Relaxed structures: WMoO6

Biaxial strain was applied to WMoO6 in the (001) plane. Positive strain is tensile. Indices refer to the conventional cell of the ordered crystal (P21/m). The atoms and the rest of the lattice relaxed, so that the only stress is the imposed one.

WMoO6 (P21/m), +0.75% biaxial strain in the (001) plane, relaxed in rev-vdW-DF2 (VASP):
{"group": "P2_1/m", "cell": {"a": 3.869, "b": 3.766, "c": 14.046, "beta": 91.77}, "sites": [["Mo", "2e", 0.0538, 0.25, 0.8979], ["O", "2e", 0.0052, 0.25, 0.7783], ["O", "2e", 0.0057, 0.25, 0.4133], ["O", "2e", 0.0065, 0.25, 0.0665], ["O", "2e", 0.4912, 0.75, 0.0851], ["O", "2e", 0.4924, 0.75, 0.433], ["O", "2e", 0.4979, 0.25, 0.2745], ["W", "2e", 0.4661, 0.75, 0.604]]}

WMoO6 (P21/m), +1.5% biaxial strain in the (001) plane, relaxed in rev-vdW-DF2 (VASP):
{"group": "P2_1/m", "cell": {"a": 3.898, "b": 3.794, "c": 13.896, "beta": 91.86}, "sites": [["Mo", "2e", 0.0576, 0.25, 0.8983], ["O", "2e", 0.0039, 0.25, 0.0666], ["O", "2e", 0.0042, 0.25, 0.7775], ["O", "2e", 0.0064, 0.25, 0.413], ["O", "2e", 0.4915, 0.75, 0.0856], ["O", "2e", 0.4943, 0.75, 0.4327], ["O", "2e", 0.4987, 0.25, 0.2737], ["W", "2e", 0.4604, 0.75, 0.6036]]}

WMoO6 (P21/m), +2.25% biaxial strain in the (001) plane, relaxed in rev-vdW-DF2 (VASP):
{"group": "P2_1/m", "cell": {"a": 3.927, "b": 3.822, "c": 13.755, "beta": 91.94}, "sites": [["Mo", "2e", 0.0614, 0.25, 0.8987], ["O", "2e", 0.0011, 0.25, 0.0666], ["O", "2e", 0.0031, 0.25, 0.7768], ["O", "2e", 0.0068, 0.25, 0.4127], ["O", "2e", 0.4918, 0.75, 0.0861], ["O", "2e", 0.4967, 0.75, 0.4325], ["O", "2e", 0.4993, 0.25, 0.2729], ["W", "2e", 0.4549, 0.75, 0.6031]]}

WMoO6 (P21/m), +2.25% biaxial strain in the (001) plane, other dimensions held, relaxed in rev-vdW-DF2 (VASP):
{"group": "P2_1/m", "cell": {"a": 3.927, "b": 3.822, "c": 14.207, "beta": 91.7}, "sites": [["Mo", "2e", 0.061, 0.25, 0.9013], ["O", "2e", 0.0009, 0.25, 0.0648], ["O", "2e", 0.005, 0.25, 0.7832], ["O", "2e", 0.0068, 0.25, 0.4149], ["O", "2e", 0.4919, 0.75, 0.084], ["O", "2e", 0.4969, 0.75, 0.4343], ["O", "2e", 0.4988, 0.75, 0.7206], ["W", "2e", 0.4554, 0.75, 0.6005]]}
